Ti3W5 (Cmmm)

This crystal was derived from Ta3W5 (Cmmm) by replacing Ta by Ti.

Method
r2SCAN: meta-GGA DFT (our DFT code), gave the structure
HSE06: hybrid DFT (our DFT code), relaxed for itself
PBEsol: plane-wave DFT (our DFT code), relaxed for itself

Computing times, on virtual CPUs of a shared AMD EPYC server
Method | k-points | One run
r2SCAN (our DFT code) | 8×8×9 | 84 s on 1 CPU
PBEsol (our DFT code) | 8×8×9 | 64 s on 1 CPU
SCAN+rVV10 (VASP) | 8×8×9 | not given
SCAN (VASP) | 8×8×9 | not given
HISS (our DFT code) | 7×7×7 | 66 s on 6 CPUs
HSE06 (our DFT code) | 7×7×7 | 59 s on 6 CPUs
One run is the wall time to compute the 8-atom cell from scratch, at fixed geometry with those k-points, plus any analysis of its bands, orbitals and charges, which differs between methods.

The resistivity is only the part that phonons cause in a perfect, ordered crystal, by the Boltzmann equation with harmonic phonons and no thermal expansion. In tests, half of 74 compounds measured 1.1 to 2 times r2SCAN's value, or 1.2 to 2.1 times PBEsol's, in part from their defects. A quarter measured more, carbides often several times as much, and a few about a third less than was computed. Spin-orbit coupling is left out, and can matter with W: in tests with Ta, W, Re, Ir and Pt, leaving it out put the resistivity 4 to 36% low. The mean over directions is the inverse of the mean conductivity, and is near a polycrystal's value. HSE06 tends to make a metal's bands too wide and its moments too large, so a GGA is often nearer to measurement.

Structure
The crystal is orthorhombic (Cmmm). Its primitive cell in POSCAR format:
Ti3W5
1.0
3.1576 -4.47 0
3.1576 4.47 0
0 0 4.4848
Ti W
3 5
Direct
0 0 0
0.7527 0.2473 0.5
0.2473 0.7527 0.5
0.5 0.5 0
0 0.5 0
0.5 0 0
0.2544 0.2544 0.5
0.7456 0.7456 0.5

Properties
Method | Formation energy (eV/atom) | Volume per atom (Å³) | Resistivity from phonons at 300 K (mean over directions), in μΩ cm | Bulk modulus (GPa)
r2SCAN | 0.038 | 15.83 | 20.52 | n/a
HSE06 | 0.094 | 15.77 | n/a | n/a
PBEsol | 0.000 | 15.50 | 17.50 | 233

It has no band gap in r2SCAN, and the states at the Fermi level are mainly W d and Ti d. It has none in HISS or HSE06 either.

Stability
At 0 K, r2SCAN finds no imaginary vibration in a supercell of 96 atoms. In r2SCAN it is unstable against its elements.